Relaxed structures: Ga2Al3P3Sb2

In Ga2Al3P3Sb2, every Ga atom was replaced by B or In. Each began in the structure of Ga2Al3P3Sb2, and the atoms and the lattice relaxed within its symmetry.

B2Al3P3Sb2 (R3m), relaxed in PBEsol:
{"group": "R3m", "cell": {"a": 3.743, "c": 48.151}, "sites": [["Al", "3a", 0, 0, 0.4], ["Al", "3a", 0, 0, 0.603], ["Al", "3a", 0, 0, 0.8], ["B", "3a", 0, 0, 0.0075], ["B", "3a", 0, 0, 0.1938], ["P", "3a", 0, 0, 0.0483], ["P", "3a", 0, 0, 0.4488], ["P", "3a", 0, 0, 0.8493], ["Sb", "3a", 0, 0, 0.2413], ["Sb", "3a", 0, 0, 0.6581]]}

B2Al3P3Sb2 (R3m), relaxed in HSE06:
{"group": "R3m", "cell": {"a": 3.788, "c": 47.687}, "sites": [["Al", "3a", 0, 0, 0.3996], ["Al", "3a", 0, 0, 0.6017], ["Al", "3a", 0, 0, 0.7999], ["B", "3a", 0, 0, 0.0069], ["B", "3a", 0, 0, 0.1948], ["P", "3a", 0, 0, 0.0483], ["P", "3a", 0, 0, 0.4491], ["P", "3a", 0, 0, 0.8496], ["Sb", "3a", 0, 0, 0.2424], ["Sb", "3a", 0, 0, 0.6575]]}

In2Al3P3Sb2 (R3m), relaxed in r2SCAN:
{"group": "R3m", "cell": {"a": 4.174, "c": 51.545}, "sites": [["Al", "3a", 0, 0, 0.2033], ["Al", "3a", 0, 0, 0.4003], ["Al", "3a", 0, 0, 0.5959], ["In", "3a", 0, 0, 0.8075], ["In", "3a", 0, 0, 0.9916], ["P", "3a", 0, 0, 0.1576], ["P", "3a", 0, 0, 0.5498], ["P", "3a", 0, 0, 0.9421], ["Sb", "3a", 0, 0, 0.3491], ["Sb", "3a", 0, 0, 0.7528]]}

In2Al3P3Sb2 (R3m), relaxed in PBEsol:
{"group": "R3m", "cell": {"a": 4.156, "c": 51.355}, "sites": [["Al", "3a", 0, 0, 0.2036], ["Al", "3a", 0, 0, 0.4004], ["Al", "3a", 0, 0, 0.5958], ["In", "3a", 0, 0, 0.8078], ["In", "3a", 0, 0, 0.9911], ["P", "3a", 0, 0, 0.1576], ["P", "3a", 0, 0, 0.5496], ["P", "3a", 0, 0, 0.9418], ["Sb", "3a", 0, 0, 0.3491], ["Sb", "3a", 0, 0, 0.7531]]}

In2Al3P3Sb2 (R3m), relaxed in HSE06:
{"group": "R3m", "cell": {"a": 4.17, "c": 51.475}, "sites": [["Al", "3a", 0, 0, 0.4041], ["Al", "3a", 0, 0, 0.5997], ["Al", "3a", 0, 0, 0.7967], ["In", "3a", 0, 0, 0.0083], ["In", "3a", 0, 0, 0.1925], ["P", "3a", 0, 0, 0.0578], ["P", "3a", 0, 0, 0.4502], ["P", "3a", 0, 0, 0.8425], ["Sb", "3a", 0, 0, 0.2472], ["Sb", "3a", 0, 0, 0.6509]]}

In2Al3P3Sb2 (R3m), held on the lattice of Ga2Al3P3Sb2, relaxed in r2SCAN:
{"group": "R3m", "cell": {"a": 4.058, "c": 49.904}, "sites": [["Al", "3a", 0, 0, 0.2039], ["Al", "3a", 0, 0, 0.4005], ["Al", "3a", 0, 0, 0.5959], ["In", "3a", 0, 0, 0.8079], ["In", "3a", 0, 0, 0.9908], ["P", "3a", 0, 0, 0.1578], ["P", "3a", 0, 0, 0.5494], ["P", "3a", 0, 0, 0.9413], ["Sb", "3a", 0, 0, 0.3494], ["Sb", "3a", 0, 0, 0.7532]]}

In2Al3P3Sb2 (R3m), held on the lattice of Ga2Al3P3Sb2, relaxed in PBEsol:
{"group": "R3m", "cell": {"a": 4.048, "c": 49.777}, "sites": [["Al", "3a", 0, 0, 0.4042], ["Al", "3a", 0, 0, 0.5994], ["Al", "3a", 0, 0, 0.7957], ["In", "3a", 0, 0, 0.0097], ["In", "3a", 0, 0, 0.1918], ["P", "3a", 0, 0, 0.0592], ["P", "3a", 0, 0, 0.4508], ["P", "3a", 0, 0, 0.8421], ["Sb", "3a", 0, 0, 0.2464], ["Sb", "3a", 0, 0, 0.6507]]}

In2Al3P3Sb2 (R3m), held on the lattice of Ga2Al3P3Sb2, relaxed in HSE06:
{"group": "R3m", "cell": {"a": 4.058, "c": 49.899}, "sites": [["Al", "3a", 0, 0, 0.404], ["Al", "3a", 0, 0, 0.5996], ["Al", "3a", 0, 0, 0.7962], ["In", "3a", 0, 0, 0.009], ["In", "3a", 0, 0, 0.1923], ["P", "3a", 0, 0, 0.0585], ["P", "3a", 0, 0, 0.4505], ["P", "3a", 0, 0, 0.8423], ["Sb", "3a", 0, 0, 0.2469], ["Sb", "3a", 0, 0, 0.6507]]}
